Tetragonal Li2BiSbS4 from first principles

Li2BiSbS4 was built from LiBiS2 (P4/mmm) by making a 1 + 1 superlattice of Bi and Sb (110) planes ({100} on the underlying cubic axes).

r2SCAN: meta-GGA DFT (VASP), gave the structure
PBE: plane-wave DFT (VASP), relaxed for itself
MACE-MPA-0: machine-learned potential, relaxed for itself
PBE+D3(BJ): plane-wave DFT (GPAW), relaxed for itself

Computing times, on virtual CPUs of a shared server
Method | k-points | One run
r2SCAN (VASP) | 5×5×5 | not given
r2SCAN (GPAW) | 5×5×5 | 5.8 min on 2 CPUs
PBE (VASP) | 5×5×5 | not given
PBE+D3(BJ) (GPAW) | 5×5×5 | 1.8 min on 2 CPUs
revTPSS (VASP) | 5×5×5 | not given
MACE-MPA-0 | n/a | under 1 s on 1 CPU
One run is the wall time to compute the 8-atom cell from scratch, at fixed geometry with those k-points, plus any analysis of its bands, orbitals and charges, which differs between methods.

A machine-learned potential finds that this structure, once disturbed, distorts and gains at least 35 meV per atom. The formation energy's elemental references include the S8 molecule.

data_Li2BiSbS4
_symmetry_space_group_name_H-M 'P4/mmm'
_symmetry_Int_Tables_number 123
_cell_length_a 5.564
_cell_length_b 5.564
_cell_length_c 5.351
_cell_angle_alpha 90
_cell_angle_beta 90
_cell_angle_gamma 90
loop_
_atom_site_label
_atom_site_fract_x
_atom_site_fract_y
_atom_site_fract_z
Li1 0 0.5 0
S1 0.5 0.5 0
S2 0 0 0
S3 0 0.5 0.5
Sb1 0.5 0.5 0.5
Bi1 0 0 0.5

Li has 6 S at 2.68 to 2.78 Å; Bi has 6 S at 2.68 to 2.78 Å; Sb has 6 S at 2.68 to 2.78 Å.

At 0 K, MACE-MPA-0 finds it unstable, with imaginary vibration at the zone centre (down to 181i cm⁻¹).

Property | Method and value
Formation energy (eV/atom) | r2SCAN gives −0.759, PBE gives −0.649, MACE-MPA-0 gives −0.647
Volume per atom (Å³) | r2SCAN gives 20.71, PBE gives 21.07, MACE-MPA-0 gives 21.00, PBE+D3(BJ) gives 20.18
Bulk modulus (GPa) | MACE-MPA-0 gives 61

It has no band gap in r2SCAN.